Relaxed structures: Y3Sc3P2As3Sb

In Y3Sc3P2As3Sb, every Y atom was replaced by Ti, La or Lu. Each began in the structure of Y3Sc3P2As3Sb, and the atoms and the lattice relaxed within its symmetry.

Y3Sc3P2As3Sb (Cm), relaxed in PBEsol:
{"group": "Cm", "cell": {"a": 17.213, "b": 3.955, "c": 7.962, "beta": 103.02}, "sites": [["As", "2a", 0.0049, 0, 0.5123], ["As", "2a", 0.1596, 0.5, 0.8296], ["As", "2a", 0.3318, 0, 0.1663], ["P", "2a", 0.168, 0.5, 0.3366], ["P", "2a", 0.3314, 0, 0.6648], ["Sb", "2a", 0.0041, 0, 0.989], ["Sc", "2a", 0.1704, 0, 0.5802], ["Sc", "2a", 0.1732, 0, 0.0957], ["Sc", "2a", 0.4958, 0, 0.7325], ["Y", "2a", 0.0036, 0.5, 0.2644], ["Y", "2a", 0.3256, 0.5, 0.9067], ["Y", "2a", 0.3317, 0.5, 0.4219]]}

Y3Sc3P2As3Sb (Cm), relaxed in HSE12s:
{"group": "Cm", "cell": {"a": 17.421, "b": 4.007, "c": 8.046, "beta": 103.16}, "sites": [["As", "2a", 0.1689, 0.5, 0.8336], ["As", "2a", 0.3394, 0, 0.1712], ["As", "2a", 0.4954, 0.5, 0.4881], ["P", "2a", 0.1687, 0.5, 0.3354], ["P", "2a", 0.3323, 0, 0.6633], ["Sb", "2a", 0.496, 0.5, 0.0103], ["Sc", "2a", 0.0026, 0.5, 0.2658], ["Sc", "2a", 0.3273, 0.5, 0.9059], ["Sc", "2a", 0.3296, 0.5, 0.4193], ["Y", "2a", 0.1689, 0, 0.5781], ["Y", "2a", 0.1741, 0, 0.093], ["Y", "2a", 0.4967, 0, 0.736]]}

Sc3Ti3P2As3Sb (Cm), relaxed in HSE12s:
{"group": "Cm", "cell": {"a": 16.245, "b": 3.714, "c": 7.595, "beta": 102.72}, "sites": [["As", "2a", 0.1651, 0.5, 0.8363], ["As", "2a", 0.3468, 0, 0.1685], ["As", "2a", 0.4933, 0.5, 0.4902], ["P", "2a", 0.17, 0.5, 0.3367], ["P", "2a", 0.33, 0, 0.6583], ["Sb", "2a", 0.4929, 0.5, 0.0148], ["Sc", "2a", 0.1673, 0, 0.5786], ["Sc", "2a", 0.1794, 0, 0.0982], ["Sc", "2a", 0.495, 0, 0.7337], ["Ti", "2a", 0.0143, 0.5, 0.2809], ["Ti", "2a", 0.3207, 0.5, 0.8718], ["Ti", "2a", 0.3252, 0.5, 0.4321]]}

Sc3Ti3P2As3Sb (Cm), relaxed in HSE06:
{"group": "Cm", "cell": {"a": 16.261, "b": 3.712, "c": 7.6, "beta": 102.71}, "sites": [["As", "2a", 0.1647, 0.5, 0.8363], ["As", "2a", 0.3468, 0, 0.168], ["As", "2a", 0.4934, 0.5, 0.4903], ["P", "2a", 0.1702, 0.5, 0.3368], ["P", "2a", 0.3298, 0, 0.6582], ["Sb", "2a", 0.4927, 0.5, 0.0147], ["Sc", "2a", 0.1673, 0, 0.5787], ["Sc", "2a", 0.1793, 0, 0.0982], ["Sc", "2a", 0.4948, 0, 0.7337], ["Ti", "2a", 0.0153, 0.5, 0.2813], ["Ti", "2a", 0.3204, 0.5, 0.8719], ["Ti", "2a", 0.3252, 0.5, 0.4319]]}

La3Sc3P2As3Sb (Cm), relaxed in HSE12s:
{"group": "Cm", "cell": {"a": 18.011, "b": 4.172, "c": 8.367, "beta": 103.29}, "sites": [["As", "2a", 0.1739, 0.5, 0.8348], ["As", "2a", 0.3427, 0, 0.1748], ["As", "2a", 0.4906, 0.5, 0.4777], ["La", "2a", 0.1677, 0, 0.5749], ["La", "2a", 0.1758, 0, 0.0932], ["La", "2a", 0.4958, 0, 0.738], ["P", "2a", 0.1728, 0.5, 0.3364], ["P", "2a", 0.3322, 0, 0.6645], ["Sb", "2a", 0.493, 0.5, 0.02], ["Sc", "2a", 0.3282, 0.5, 0.9039], ["Sc", "2a", 0.3296, 0.5, 0.4186], ["Sc", "2a", 0.4976, 0, 0.2633]]}

La3Sc3P2As3Sb (Cm), relaxed in HSE06:
{"group": "Cm", "cell": {"a": 18.003, "b": 4.168, "c": 8.359, "beta": 103.29}, "sites": [["As", "2a", 0.0093, 0, 0.5221], ["As", "2a", 0.1574, 0.5, 0.8253], ["As", "2a", 0.3261, 0, 0.1652], ["La", "2a", 0.0043, 0.5, 0.2621], ["La", "2a", 0.3243, 0.5, 0.9069], ["La", "2a", 0.3323, 0.5, 0.4252], ["P", "2a", 0.1678, 0.5, 0.3351], ["P", "2a", 0.3268, 0, 0.6634], ["Sb", "2a", 0.0069, 0, 0.98], ["Sc", "2a", 0.0027, 0.5, 0.737], ["Sc", "2a", 0.1704, 0, 0.5815], ["Sc", "2a", 0.1718, 0, 0.0961]]}

Lu3Sc3P2As3Sb (Cm), relaxed in HSE12s:
{"group": "Cm", "cell": {"a": 17.26, "b": 3.962, "c": 7.963, "beta": 103.13}, "sites": [["As", "2a", 0.0031, 0, 0.5083], ["As", "2a", 0.1618, 0.5, 0.8297], ["As", "2a", 0.3325, 0, 0.1669], ["Lu", "2a", 0.0035, 0.5, 0.265], ["Lu", "2a", 0.3262, 0.5, 0.9066], ["Lu", "2a", 0.3304, 0.5, 0.4213], ["P", "2a", 0.1677, 0.5, 0.3367], ["P", "2a", 0.3315, 0, 0.6644], ["Sb", "2a", 0.0029, 0, 0.9926], ["Sc", "2a", 0.1702, 0, 0.5806], ["Sc", "2a", 0.173, 0, 0.0938], ["Sc", "2a", 0.4971, 0, 0.7341]]}

Lu3Sc3P2As3Sb (Cm), relaxed in HSE06:
{"group": "Cm", "cell": {"a": 17.24, "b": 3.957, "c": 7.953, "beta": 103.13}, "sites": [["As", "2a", 0.1673, 0.5, 0.8331], ["As", "2a", 0.3382, 0, 0.1702], ["As", "2a", 0.497, 0.5, 0.4919], ["Lu", "2a", 0.1696, 0, 0.5787], ["Lu", "2a", 0.1738, 0, 0.0934], ["Lu", "2a", 0.4964, 0, 0.735], ["P", "2a", 0.1685, 0.5, 0.3356], ["P", "2a", 0.3323, 0, 0.6634], ["Sb", "2a", 0.4971, 0.5, 0.0072], ["Sc", "2a", 0.003, 0.5, 0.2659], ["Sc", "2a", 0.327, 0.5, 0.9062], ["Sc", "2a", 0.3298, 0.5, 0.4194]]}

Sc3Ti3P2As3Sb (Cm), held on the lattice of Y3Sc3P2As3Sb, relaxed in PBEsol:
{"group": "Cm", "cell": {"a": 17.213, "b": 3.955, "c": 7.962, "beta": 103.02}, "sites": [["As", "2a", 0.0046, 0, 0.5083], ["As", "2a", 0.1544, 0.5, 0.8175], ["As", "2a", 0.332, 0, 0.1646], ["P", "2a", 0.171, 0.5, 0.3453], ["P", "2a", 0.3308, 0, 0.6634], ["Sb", "2a", 0.0104, 0, 0.9843], ["Sc", "2a", 0.0042, 0.5, 0.2675], ["Sc", "2a", 0.3169, 0.5, 0.8992], ["Sc", "2a", 0.3311, 0.5, 0.4228], ["Ti", "2a", 0.1788, 0, 0.5652], ["Ti", "2a", 0.1809, 0, 0.1468], ["Ti", "2a", 0.485, 0, 0.7152]]}

Sc3Ti3P2As3Sb (Cm), held on the lattice of Y3Sc3P2As3Sb, relaxed in HSE12s:
{"group": "Cm", "cell": {"a": 17.421, "b": 4.007, "c": 8.048, "beta": 103.14}, "sites": [["As", "2a", 0.0031, 0, 0.5048], ["As", "2a", 0.1633, 0.5, 0.8007], ["As", "2a", 0.3264, 0, 0.171], ["P", "2a", 0.1649, 0.5, 0.3441], ["P", "2a", 0.3203, 0, 0.6634], ["Sb", "2a", 0.0094, 0, 0.9806], ["Sc", "2a", 0.0001, 0.5, 0.2624], ["Sc", "2a", 0.3193, 0.5, 0.8985], ["Sc", "2a", 0.3266, 0.5, 0.4302], ["Ti", "2a", 0.0218, 0.5, 0.7279], ["Ti", "2a", 0.1701, 0, 0.5461], ["Ti", "2a", 0.1749, 0, 0.1703]]}

Sc3Ti3P2As3Sb (Cm), held on the lattice of Y3Sc3P2As3Sb, relaxed in HSE06:
{"group": "Cm", "cell": {"a": 17.412, "b": 4.005, "c": 8.043, "beta": 103.14}, "sites": [["As", "2a", 0.0033, 0, 0.505], ["As", "2a", 0.1634, 0.5, 0.8062], ["As", "2a", 0.3265, 0, 0.1701], ["P", "2a", 0.1657, 0.5, 0.3436], ["P", "2a", 0.3203, 0, 0.6633], ["Sb", "2a", 0.009, 0, 0.9814], ["Sc", "2a", 0.0009, 0.5, 0.2631], ["Sc", "2a", 0.3195, 0.5, 0.8982], ["Sc", "2a", 0.3255, 0.5, 0.429], ["Ti", "2a", 0.0214, 0.5, 0.7278], ["Ti", "2a", 0.1696, 0, 0.5476], ["Ti", "2a", 0.1748, 0, 0.1646]]}
